Relaxed structures: LaLuSc2O6

In LaLuSc2O6, one O atom in 18 (site 3 of 3) was replaced by N or Cl. All runs used one cell of 30 atoms, in which the atoms and the lattice relaxed.

LaLuSc2O6 (Imm2), relaxed in r2SCAN:
{"group": "Imm2", "cell": {"a": 5.679, "b": 8.062, "c": 5.582}, "sites": [["La", "2a", 0, 0, 0.9847], ["Lu", "2b", 0, 0.5, 0.0402], ["O", "2a", 0, 0, 0.3909], ["O", "2b", 0, 0.5, 0.646], ["O", "8e", 0.2361, 0.3217, 0.2339], ["Sc", "4d", 0, 0.2497, 0.5012]]}

LaLuSc2O6 (Imm2), relaxed in PBEsol:
{"group": "Imm2", "cell": {"a": 5.641, "b": 8.017, "c": 5.558}, "sites": [["La", "2b", 0, 0.5, 0.0168], ["Lu", "2a", 0, 0, 0.9601], ["O", "2a", 0, 0, 0.3545], ["O", "2b", 0, 0.5, 0.6098], ["O", "8e", 0.2368, 0.1776, 0.7653], ["Sc", "4d", 0, 0.2501, 0.4989]]}

N substituting for O (site 3 of 3) in LaLuSc2O6 (Imm2), 1 in 18, spin-polarized, relaxed in r2SCAN:
30
Lattice="-5.6493 0 0 0 -8.1456 0 2.8246 4.0728 8.3719" pbc="T T T"
Sc -2.825 -6.097 0.002
Sc -2.825 -2.049 0.002
Lu 0 -4.073 0.2
O -2.825 0 0.774
O -4.311 -5.5 1.302
O -1.338 -5.5 1.302
O -4.311 -2.646 1.302
O -1.338 -2.646 1.302
N 0 0 2.212
La -2.825 -4.073 2.696
Sc 0 -6.047 2.806
Sc 0 -2.098 2.806
Lu -2.825 0 2.985
O 0 -4.073 3.636
O -4.165 -1.451 4.095
O -1.484 -1.451 4.095
O -4.165 1.451 4.095
O -1.484 1.451 4.095
O -2.825 -4.073 4.968
La 0 0 5.483
Sc -2.825 -2.045 5.582
Sc -2.825 2.045 5.582
Lu 0 -4.073 5.838
O -2.825 0 6.378
O -1.344 -2.627 6.897
O 1.344 -2.627 6.897
O -1.344 2.627 6.897
O 1.344 2.627 6.897
O 0 0 7.75
La -2.825 -4.073 8.324

N substituting for O (site 3 of 3) in LaLuSc2O6 (Imm2), 1 in 18, spin-polarized, relaxed in PBEsol:
30
Lattice="-5.6092 0 0 0 -8.0951 0 2.8046 4.0476 8.3357" pbc="T T T"
Sc -2.805 -6.06 0
Sc -2.805 -2.035 0
Lu 0 -4.048 0.197
O -2.805 0 0.765
O -4.277 -5.463 1.299
O -1.332 -5.463 1.299
O -4.277 -2.632 1.299
O -1.332 -2.632 1.299
N 0 0 2.202
La -2.805 -4.048 2.674
Sc 0 -6.01 2.794
Sc 0 -2.085 2.794
Lu -2.805 0 2.967
O 0 -4.048 3.616
O -4.139 -1.437 4.081
O -1.47 -1.437 4.081
O -4.139 1.437 4.081
O -1.47 1.437 4.081
O -2.805 -4.048 4.938
La 0 0 5.448
Sc -2.805 -2.034 5.561
Sc -2.805 2.034 5.561
Lu 0 -4.048 5.811
O -2.805 0 6.347
O -1.339 -2.618 6.872
O 1.339 -2.618 6.872
O -1.339 2.618 6.872
O 1.339 2.618 6.872
O 0 0 7.712
La -2.805 -4.048 8.302

Cl substituting for O (site 3 of 3) in LaLuSc2O6 (Imm2), 1 in 18, relaxed in r2SCAN:
30
Lattice="-5.7331 0 0 0 -8.2934 0 2.8666 4.1467 8.4129" pbc="T T T"
Sc -2.867 -6.188 0.052
Sc -2.867 -2.105 0.052
Lu 0 -4.147 0.225
O -2.867 0 0.802
O -4.378 -5.546 1.373
O -1.355 -5.546 1.373
O -4.378 -2.747 1.373
O -1.355 -2.747 1.373
Cl 0 0 2.126
La -2.867 -4.147 2.726
Sc 0 -5.973 2.909
Sc 0 -2.321 2.909
Lu -2.867 0 3.027
O 0 -4.147 3.774
O -4.223 -1.47 4.088
O -1.51 -1.47 4.088
O -4.223 1.47 4.088
O -1.51 1.47 4.088
O -2.867 -4.147 5.094
La 0 0 5.534
Sc -2.867 -2.016 5.562
Sc -2.867 2.016 5.562
Lu 0 -4.147 5.937
O -2.867 0 6.402
O -1.329 -2.624 6.889
O 1.329 -2.624 6.889
O -1.329 2.624 6.889
O 1.329 2.624 6.889
O 0 0 7.812
La -2.867 -4.147 7.879

Cl substituting for O (site 3 of 3) in LaLuSc2O6 (Imm2), 1 in 18, relaxed in PBEsol:
30
Lattice="-5.6904 0 0 0 -8.2437 0 2.8452 4.1219 8.3741" pbc="T T T"
Sc -2.845 -6.152 0.05
Sc -2.845 -2.092 0.05
Lu 0 -4.122 0.223
O -2.845 0 0.79
O -4.341 -5.512 1.372
O -1.349 -5.512 1.372
O -4.341 -2.732 1.372
O -1.349 -2.732 1.372
Cl 0 0 2.112
La -2.845 -4.122 2.709
Sc 0 -5.937 2.897
Sc 0 -2.307 2.897
Lu -2.845 0 3.009
O 0 -4.122 3.756
O -4.197 -1.453 4.072
O -1.494 -1.453 4.072
O -4.197 1.453 4.072
O -1.494 1.453 4.072
O -2.845 -4.122 5.07
Sc -2.845 -2.002 5.536
La 0 0 5.498
Sc -2.845 2.002 5.536
Lu 0 -4.122 5.909
O -2.845 0 6.369
O -1.322 -2.609 6.859
O 1.322 -2.609 6.859
O -1.322 2.609 6.859
O 1.322 2.609 6.859
La -2.845 -4.122 7.843
O 0 0 7.774
